Crystal record: Ni2Hg3Ge (Fd-3m)

The starting structure is that of Ni2Zn3Ge (Fd-3m), with Zn replaced by Hg.

Method
VASP relaxed the atoms and the lattice in PBE, with PBE PAW potentials (Ni_pv, Ge_d, Hg), a 520 eV cutoff, Gaussian smearing of 0.1 eV and 4×4×4 k-points along the computed cell's own vectors. The spins are collinear and spin–orbit coupling is left out, so no moment has an orbital part. An atom's moment is the part within a sphere round it, so the atoms' moments needn't add up to the cell's.

Computing times, on virtual CPUs of a shared server
Method | k-points | Work | Runs | Total CPU time
PBE (VASP) | 4×4×4 | 1 cell of 24 atoms, relaxed | 4 | 2.8 h
A total includes any relaxation, mostly from another method's geometry, and further runs for band edges, spin states, other properties or references, whose cells and meshes can differ.

The PBE formation energy is against the pure elements, each relaxed by the same method, and has no fitted corrections. In a test on known compounds, such values lay typically 0.05 eV per atom from measured enthalpies, and over 0.18 in one case of ten.

Structure
The crystal is cubic, Fd-3m (No. 227, origin choice 1), with a = 11.767 Å. These and the sites are of the conventional cell, and the computed one has 24 atoms.

Element | Site | Position | Spin moment in PBE (μB)
Ni | 32e | 0.0803, 0.0803, 0.4197 | 0.00
Ge | 16d | 0.1250, 0.1250, 0.6250 | 0.00
Hg | 48f | 0, 0, 0.1875 | 0.00

Results
Property | Method and value
Net spin moment of the 24-atom cell | PBE gives 0.00 μB
Formation energy | PBE gives 0.085 eV/atom
Volume | PBE gives 16.97 Å³ per atom

In PBE the state given has no atom with a moment of 0.1 μB or more, and no gap or one of under 0.1 eV. Its spins started with sizes of 1.5 μB on Ni. The crystal was first relaxed from a start with parallel spins, and two other patterns of signs were then tried at that geometry. Both ended with much the same moments as the first. An order that wasn't tried may lie lower. The relaxation kept the symmetry of the atoms and their starting spins. Any distortions of under 0.02 Å were then averaged out.

As the formation energy is positive, the crystal is unstable against its elements in this method.